Relaxed structures: TiMoC

Films of TiMoC with (11-20) faces were cut to different thicknesses. Each has the bulk's composition, and bare surfaces. The in-plane lattice was held at the bulk's, and all atoms relaxed.

The (11-20) surface of TiMoC (P3m1), 4.5 Å film, relaxed in PBE (GPAW):
9
Lattice="4.8198 0 0 0 5.2204 0 0 0 16.0138" pbc="T T F"
C 0.035 2.615 6.505
Ti 3.634 0.977 6.561
Mo 1.216 4.21 6.768
C 4.738 0.071 8.007
Mo 1.207 1.721 8.007
Ti 3.564 3.486 8.007
Mo 1.216 4.21 9.246
Ti 3.634 0.977 9.453
C 0.035 2.615 9.508

The (11-20) surface of TiMoC (P3m1), 6.0 Å film, relaxed in PBE (GPAW):
12
Lattice="4.8198 0 0 0 5.2204 0 0 0 17.5208" pbc="T T F"
C 0.04 2.63 6.49
Ti 3.642 0.957 6.554
Mo 1.202 4.219 6.687
C 4.805 0.019 7.991
Mo 1.188 1.728 7.989
Ti 3.581 3.498 7.989
Ti 3.581 0.888 9.532
C 4.805 2.629 9.53
Mo 1.188 4.339 9.532
Mo 1.202 1.609 10.834
C 0.04 0.02 11.03
Ti 3.642 3.567 10.966

The (11-20) surface of TiMoC (P3m1), 7.5 Å film, relaxed in PBE (GPAW):
15
Lattice="4.8198 0 0 0 5.2204 0 0 0 19.0277" pbc="T T F"
Ti 3.678 0.94 6.544
C 0.051 2.636 6.521
Mo 1.195 4.259 6.659
C 4.8 0.006 7.991
Mo 1.207 1.722 7.984
Ti 3.55 3.497 7.964
Ti 3.626 0.875 9.514
C 4.803 2.612 9.514
Mo 1.168 4.328 9.514
C 4.8 0.006 11.037
Mo 1.207 1.722 11.044
Ti 3.55 3.497 11.063
Mo 1.195 4.259 12.368
Ti 3.678 0.94 12.484
C 0.051 2.636 12.506
